Relaxed structures: Ag7Cu2

In Ag7Cu2, every Cu atom was replaced by Ni, Pd, Pt or Au. Each began in the structure of Ag7Cu2, and the atoms and the lattice relaxed within its symmetry.

Ag7Cu2 (I4/mmm), relaxed in r2SCAN (VASP):
{"group": "I4/mmm", "cell": {"a": 2.851, "c": 35.479}, "sites": [["Ag", "2a", 0, 0, 0], ["Ag", "4e", 0, 0, 0.2202], ["Ag", "4e", 0, 0, 0.3394], ["Ag", "4e", 0, 0, 0.4403], ["Cu", "4e", 0, 0, 0.1101]]}

Ag7Cu2 (I4/mmm), relaxed in PBEsol (VASP):
{"group": "I4/mmm", "cell": {"a": 2.82, "c": 35.012}, "sites": [["Ag", "2a", 0, 0, 0], ["Ag", "4e", 0, 0, 0.2204], ["Ag", "4e", 0, 0, 0.339], ["Ag", "4e", 0, 0, 0.4406], ["Cu", "4e", 0, 0, 0.1102]]}

Ag7Ni2 (I4/mmm), relaxed in PBEsol (VASP):
{"group": "I4/mmm", "cell": {"a": 2.821, "c": 34.351}, "sites": [["Ag", "2a", 0, 0, 0], ["Ag", "4e", 0, 0, 0.2199], ["Ag", "4e", 0, 0, 0.3402], ["Ag", "4e", 0, 0, 0.44], ["Ni", "4e", 0, 0, 0.1099]]}

Ag7Pd2 (I4/mmm), relaxed in PBEsol (VASP):
{"group": "I4/mmm", "cell": {"a": 2.845, "c": 35.803}, "sites": [["Ag", "2a", 0, 0, 0], ["Ag", "4e", 0, 0, 0.2214], ["Ag", "4e", 0, 0, 0.3354], ["Ag", "4e", 0, 0, 0.4432], ["Pd", "4e", 0, 0, 0.1107]]}

Ag7Pt2 (I4/mmm), relaxed in PBEsol (VASP):
{"group": "I4/mmm", "cell": {"a": 2.82, "c": 36.537}, "sites": [["Ag", "2a", 0, 0, 0], ["Ag", "4e", 0, 0, 0.2217], ["Ag", "4e", 0, 0, 0.3348], ["Ag", "4e", 0, 0, 0.4435], ["Pt", "4e", 0, 0, 0.1109]]}

Ag7Au2 (I4/mmm), relaxed in PBEsol (VASP):
{"group": "I4/mmm", "cell": {"a": 2.853, "c": 36.888}, "sites": [["Ag", "2a", 0, 0, 0], ["Ag", "4e", 0, 0, 0.2223], ["Ag", "4e", 0, 0, 0.333], ["Ag", "4e", 0, 0, 0.4447], ["Au", "4e", 0, 0, 0.1112]]}

Ag7Pd2 (I4/mmm), held on the lattice of Ag7Cu2, relaxed in r2SCAN (VASP):
{"group": "I4/mmm", "cell": {"a": 2.851, "c": 35.471}, "sites": [["Ag", "2a", 0, 0, 0], ["Ag", "4e", 0, 0, 0.2214], ["Ag", "4e", 0, 0, 0.3353], ["Ag", "4e", 0, 0, 0.4434], ["Pd", "4e", 0, 0, 0.1107]]}

Ag7Pd2 (I4/mmm), held on the lattice of Ag7Cu2, relaxed in PBEsol (VASP):
{"group": "I4/mmm", "cell": {"a": 2.82, "c": 35.011}, "sites": [["Ag", "2a", 0, 0, 0], ["Ag", "4e", 0, 0, 0.2215], ["Ag", "4e", 0, 0, 0.3351], ["Ag", "4e", 0, 0, 0.4434], ["Pd", "4e", 0, 0, 0.1107]]}
